Relaxed structures: SiGe

Films of SiGe were cut with (001) or (100) faces. Hydrogen caps every broken bond. Indices refer to the conventional cell of the ordered crystal (C2/m). On the cubic axes of the simpler crystal in which Si and Ge aren't told apart, (001) is of the type {311} and (100) is of the type {111}. The in-plane lattice was held at the bulk's, and all atoms relaxed.

The (100) surface of SiGe (C2/m), 12.8 Å film, hydrogen-capped, relaxed in PBEsol (GPAW):
20
Lattice="3.9313 0 0 0 6.8019 0 0 0 26.6185" pbc="T T F"
H 1.966 5.752 6.543
H 0 2.197 6.659
Ge 1.966 5.717 8.109
Si 0 2.234 8.169
Si 1.966 1.166 8.936
Ge 0 4.52 8.882
Si 1.966 1.123 11.289
Ge 0 4.566 11.325
Si 0 0.049 12.067
Ge 1.966 3.375 12.148
Ge 0 0.055 14.47
Si 1.966 3.38 14.551
Si 0 2.306 15.329
Ge 1.966 5.666 15.294
Si 0 2.263 17.682
Ge 1.966 5.712 17.737
Si 1.966 1.195 18.449
Ge 0 4.514 18.509
H 1.966 1.233 19.96
H 0 4.479 20.075
